Relaxed structures: YSc2InN4

In YSc2InN4, every Y atom was replaced by La or Lu. Each began in the structure of YSc2InN4, and the atoms and the lattice relaxed within its symmetry.

YSc2InN4 (P4/mmm), relaxed in r2SCAN (VASP):
{"group": "P4/mmm", "cell": {"a": 4.659, "c": 4.669}, "sites": [["In", "1d", 0.5, 0.5, 0.5], ["N", "1a", 0, 0, 0], ["N", "1c", 0.5, 0.5, 0], ["N", "2e", 0, 0.5, 0.5], ["Sc", "2f", 0, 0.5, 0], ["Y", "1b", 0, 0, 0.5]]}

LaSc2InN4 (P4/mmm), unstable to distortion according to a learned potential, relaxed in PBEsol (VASP):
{"group": "P4/mmm", "cell": {"a": 4.747, "c": 4.822}, "sites": [["In", "1d", 0.5, 0.5, 0.5], ["La", "1b", 0, 0, 0.5], ["N", "1a", 0, 0, 0], ["N", "1c", 0.5, 0.5, 0], ["N", "2e", 0, 0.5, 0.5], ["Sc", "2f", 0, 0.5, 0]]}

LuSc2InN4 (P4/mmm), relaxed in PBEsol (VASP):
{"group": "P4/mmm", "cell": {"a": 4.59, "c": 4.587}, "sites": [["In", "1d", 0.5, 0.5, 0.5], ["Lu", "1b", 0, 0, 0.5], ["N", "1a", 0, 0, 0], ["N", "1c", 0.5, 0.5, 0], ["N", "2e", 0, 0.5, 0.5], ["Sc", "2f", 0, 0.5, 0]]}

LaSc2InN4 (P4/mmm), held on the lattice of YSc2InN4, relaxed in r2SCAN (VASP):
{"group": "P4/mmm", "cell": {"a": 4.659, "c": 4.669}, "sites": [["In", "1d", 0.5, 0.5, 0.5], ["La", "1b", 0, 0, 0.5], ["N", "1a", 0, 0, 0], ["N", "1c", 0.5, 0.5, 0], ["N", "2e", 0, 0.5, 0.5], ["Sc", "2f", 0, 0.5, 0]]}

LaSc2InN4 (P4/mmm), held on the lattice of YSc2InN4, relaxed in PBEsol (VASP):
{"group": "P4/mmm", "cell": {"a": 4.628, "c": 4.637}, "sites": [["In", "1d", 0.5, 0.5, 0.5], ["La", "1b", 0, 0, 0.5], ["N", "1a", 0, 0, 0], ["N", "1c", 0.5, 0.5, 0], ["N", "2e", 0, 0.5, 0.5], ["Sc", "2f", 0, 0.5, 0]]}
